Relaxed structures: Li2TiO3

In Li2TiO3, every Li atom was replaced by Na or K. Each began in the structure of Li2TiO3, and the atoms and the lattice relaxed within its symmetry.

Li2TiO3 (Imm2), relaxed in PBEsol (VASP):
{"group": "Imm2", "cell": {"a": 2.9, "b": 8.864, "c": 3.996}, "sites": [["Li", "4d", 0, 0.3283, 0.0008], ["O", "2a", 0, 0, 0.5136], ["O", "4d", 0, 0.351, 0.5062], ["Ti", "2a", 0, 0, 0.9751]]}

Li2TiO3 (Imm2), relaxed in TM (VASP):
{"group": "Imm2", "cell": {"a": 2.915, "b": 8.846, "c": 3.998}, "sites": [["Li", "4d", 0, 0.3289, 0.9994], ["O", "2a", 0, 0, 0.491], ["O", "4d", 0, 0.349, 0.4951], ["Ti", "2a", 0, 0, 0.0175]]}

Li2TiO3 (Imm2), relaxed in optB88-vdW (SIESTA):
{"group": "Imm2", "cell": {"a": 2.926, "b": 8.949, "c": 4.051}, "sites": [["Li", "4d", 0, 0.3282, 0.9998], ["O", "2a", 0, 0, 0.4835], ["O", "4d", 0, 0.351, 0.493], ["Ti", "2a", 0, 0, 0.0281]]}

Na2TiO3 (Imm2), relaxed in PBEsol (VASP):
{"group": "Imm2", "cell": {"a": 2.931, "b": 9.675, "c": 4.997}, "sites": [["Na", "4d", 0, 0.3269, 0.0216], ["O", "2a", 0, 0, 0.4115], ["O", "4d", 0, 0.3672, 0.4899], ["Ti", "2a", 0, 0, 0.0629]]}

K2TiO3 (Imm2), relaxed in PBEsol (VASP):
{"group": "Imm2", "cell": {"a": 2.985, "b": 10.702, "c": 5.771}, "sites": [["K", "4d", 0, 0.327, 0.9648], ["O", "2a", 0, 0, 0.6322], ["O", "4d", 0, 0.3815, 0.5043], ["Ti", "2a", 0, 0, 0.9323]]}

K2TiO3 (Imm2), relaxed in TM (VASP):
{"group": "Imm2", "cell": {"a": 3.005, "b": 10.883, "c": 5.648}, "sites": [["K", "4d", 0, 0.3251, 0.0292], ["O", "2a", 0, 0, 0.3765], ["O", "4d", 0, 0.3819, 0.4973], ["Ti", "2a", 0, 0, 0.0677]]}

K2TiO3 (Imm2), relaxed in optB88-vdW (SIESTA):
{"group": "Imm2", "cell": {"a": 3.02, "b": 10.833, "c": 5.657}, "sites": [["K", "4d", 0, 0.3259, 0.0309], ["O", "2a", 0, 0, 0.3751], ["O", "4d", 0, 0.3814, 0.4967], ["Ti", "2a", 0, 0, 0.0671]]}
